Orthorhombic Ni3Au2AgSn2 from first principles

The starting structure is that of Ni3Sn (P6_3/mmc), with 1/3 of the Ni replaced by Au and 1/6 of the Ni replaced by Ag in one ordered arrangement.

Method
VASP relaxed the cell in r2SCAN, with PBE PAW potentials (Ni, Ag, Sn_d, Au), a 450 eV cutoff, Gaussian smearing of 0.1 eV. A copy was also relaxed with PBEsol (VASP) and the machine-learned potential PET-OMat-S.

Computing times, on virtual CPUs of a shared Intel Xeon server
Method | k-points | One run
r2SCAN (VASP) | 8×7×7 | not given
r2SCAN (GPAW) | 8×7×7 | 6.4 min on 8 CPUs
PBEsol (VASP) | 8×7×7 | not given
OFR2 (VASP) | 8×7×7 | not given
PET-OMat-S | n/a | under 1 s on 1 CPU
One run is the wall time to compute the 8-atom cell from scratch, at fixed geometry with those k-points, plus any analysis of its bands, orbitals and charges, which differs between methods.

A machine-learned potential finds that this structure, once disturbed, distorts and gains at least 50 meV per atom. The properties listed below are for a state with no moment on Ni. The density of states is a broadened average over interpolated bands, and can be 20% or more from the value at the Fermi level itself.

Properties
Formation energy (eV/atom): r2SCAN gives 0.068, PBEsol gives −0.020, PET-OMat-S gives 0.014
Volume per atom (Å³): r2SCAN gives 15.97, PBEsol gives 15.53, PET-OMat-S gives 16.30
Bulk modulus (GPa): PET-OMat-S gives 109
Density of states at E_F (states/eV per atom): r2SCAN gives 0.57, PBEsol gives 0.59

It has no band gap in r2SCAN, and the states at the Fermi level are mainly Ni d.

Stability
At 0 K, PET-OMat-S finds it unstable, with imaginary vibration in a supercell of 64 atoms (down to 45i cm⁻¹). In r2SCAN it is unstable against its elements.

Structure
The crystal is orthorhombic (Amm2). Its primitive cell in POSCAR format:
Ni3Au2AgSn2
1.0
4.3131 0 0
0 2.9969 4.942
0 -2.9969 4.942
Ni Ag Sn Au
3 1 2 2
Direct
0.5 0.1777 0.1777
0.5 0.1879 0.6333
0.5 0.6333 0.1879
0 0.8411 0.8411
0.5 0.6613 0.6613
0 0.3367 0.3367
0 0.3134 0.8484
0 0.8484 0.3134